Monoclinic Nb4Mo8Ir3Rh from first principles

Nb4Mo8Ir3Rh was modelled from NbMo2Ir (Ama2; itself made from Mo3Ir by substitution) by replacing 25% of the Ir by Rh in an ordered pattern.

The geometry is from r2SCAN (our DFT code, 500 eV cutoff) under symmetry constraints. Single-point runs followed with the hybrid HSE06 (our DFT code). Values from the machine-learned potential PET-MAD-S 1.6 follow a separate relaxation.

Computing times, on virtual CPUs of a shared AMD EPYC server
Method | k-points | One run
r2SCAN (our DFT code) | 7×7×7 | 5.6 min on 6 CPUs
r2SCAN (VASP) | 7×7×7 | not given
r2SCAN+SOC (our DFT code) | 7×7×7 | 3.1 min on 8 CPUs
HSE06 (our DFT code) | 7×7×7 | 2.1 min on 16 CPUs
PET-MAD-S 1.6 | n/a | under 1 s on 1 CPU
One run is the wall time to compute the 16-atom cell from scratch, at fixed geometry with those k-points, plus any analysis of its bands, orbitals and charges, which differs between methods.

HSE06 tends to make a metal's bands too wide and its moments too large, so a GGA is often nearer to measurement. The density of states is a broadened average over interpolated bands, and can be 20% or more from the value at the Fermi level itself.

The crystal is monoclinic, Cm (No. 8), with a = 10.057 Å, b = 10.034 Å, c = 7.085 Å, β = 134.8°. Its sites are Nb 4b (0.2471, 0.2499, 0.995), 2a (0.0017, 0, 0.250), 2a (0.5025, 0, 0.250); Mo 4b (0.4952, 0.2502, 0.992), 2a (0.2553, 0, 0.750), 2a (0.7557, 0, 0.751), 4b (0.3753, 0.3750, 0.508), 4b (0.3743, 0.1252, 0.506); Rh 2a (0.6343, 0, 0.008); Ir 2a (0.1344, 0, 0.009), 4b (0.1161, 0.2500, 0.491).

Property | Method and value
Formation energy (eV/atom) | r2SCAN gives −0.205, PET-MAD-S 1.6 gives −0.215
Volume per atom (Å³) | r2SCAN gives 15.86, PET-MAD-S 1.6 gives 15.86
Bulk modulus (GPa) | PET-MAD-S 1.6 gives 196
Density of states within 0.4 eV of E_F (states/eV per atom) | r2SCAN gives 0.98, HSE06 gives 0.78

It has no band gap in r2SCAN. It has none in HSE06 either.

At 0 K, PBEsol in our DFT code finds no imaginary vibration at the zone centre.